Mn5In3B (P63/mcm)

The starting structure is that of Zr5Sn3C (P63/mcm), with Zr replaced by Mn, C replaced by B, and Sn replaced by In.

VASP relaxed the atoms and the lattice in PBE, with PBE PAW potentials (B, Mn_pv, In_d), a 520 eV cutoff, Gaussian smearing of 0.1 eV and 4×4×5 k-points along the computed cell's own vectors. The spins are collinear and spin–orbit coupling is left out, so no moment has an orbital part. An atom's moment is the part within a sphere round it, so the atoms' moments needn't add up to the cell's. In a test, such moments on V to Ni lay typically 0.2 to 0.4 μB from measured ordered moments. In a test, a search of spin orders like the one below ended with antiparallel spins for three in four known antiferromagnets, and with parallel ones for seven in eight ferromagnets.

Computing times, on virtual CPUs of a shared server
Method | k-points | Work | Runs | Total CPU time
PBE (VASP) | 4×4×5 | 1 cell of 18 atoms, relaxed | 4 | 3.1 h
A total includes any relaxation, mostly from another method's geometry, and further runs for band edges, spin states, other properties or references, whose cells and meshes can differ.

The PBE formation energy is against the pure elements, each relaxed by the same method, and has no fitted corrections. In a test on known compounds, such values lay typically 0.05 eV per atom from measured enthalpies, and over 0.18 in one case of ten.

The crystal is hexagonal, P63/mcm (No. 193), with a = 7.850 Å, c = 5.243 Å. These and the sites are of the conventional cell, and the computed one has 18 atoms.

Element | Site | Position | Spin moment in PBE (μB)
B | 2b | 0, 0, 0 | −0.24
Mn | 4d | 1/3, 2/3, 0 | 3.16
Mn | 6g | 0, 0.2106, 3/4 | 2.90
In | 6g | 0, 0.3992, 1/4 | −0.14

Net spin moment of the 18-atom cell: PBE gives 28.95 μB
Formation energy: PBE gives 0.186 eV/atom
Volume: PBE gives 15.55 Å³ per atom

In PBE the state given has parallel spins, and no gap or one of under 0.1 eV. Its spins started with sizes of 4 μB on Mn. The crystal was first relaxed from a start with parallel spins, and two other patterns of signs were then tried at that geometry. The first state is the one given. The nearest other had antiparallel spins that don't cancel, with a net moment of 15.97 μB for this cell, and lay 37 meV per atom of Mn above it. An order that wasn't tried may lie lower. The relaxation kept the symmetry of the atoms and their starting spins. Any distortions of under 0.02 Å were then averaged out.

As the formation energy is positive, the crystal is unstable against its elements in this method.